Relaxed structures: V8Ir

In V8Ir, every V atom was replaced by Ti or Mo. Each began in the structure of V8Ir, and the atoms and the lattice relaxed within its symmetry.

V8Ir (I4/mmm), relaxed in PBEsol (VASP):
{"group": "I4/mmm", "cell": {"a": 8.889, "c": 2.955}, "sites": [["Ir", "2a", 0, 0, 0], ["V", "8h", 0.1692, 0.1692, 0.5], ["V", "8i", 0, 0.3338, 0]]}

Ti8Ir (I4/mmm), unstable to distortion according to a learned potential, relaxed in PBEsol (VASP):
{"group": "I4/mmm", "cell": {"a": 9.756, "c": 3.006}, "sites": [["Ir", "2a", 0, 0, 0], ["Ti", "8h", 0.1606, 0.1606, 0.5], ["Ti", "8i", 0, 0.3341, 0]]}

Mo8Ir (I4/mmm), unstable to distortion according to a learned potential, relaxed in PBEsol (VASP):
{"group": "I4/mmm", "cell": {"a": 9.325, "c": 3.163}, "sites": [["Ir", "2a", 0, 0, 0], ["Mo", "8h", 0.1692, 0.1692, 0.5], ["Mo", "8i", 0, 0.3312, 0]]}

Mo8Ir (I4/mmm), held on the lattice of V8Ir, relaxed in r2SCAN (VASP):
{"group": "I4/mmm", "cell": {"a": 8.968, "c": 2.972}, "sites": [["Ir", "2a", 0, 0, 0], ["Mo", "8h", 0.1694, 0.1694, 0.5], ["Mo", "8i", 0, 0.3318, 0]]}

Mo8Ir (I4/mmm), held on the lattice of V8Ir, relaxed in PBEsol (VASP):
{"group": "I4/mmm", "cell": {"a": 8.889, "c": 2.955}, "sites": [["Ir", "2a", 0, 0, 0], ["Mo", "8h", 0.1691, 0.1691, 0.5], ["Mo", "8i", 0, 0.3318, 0]]}
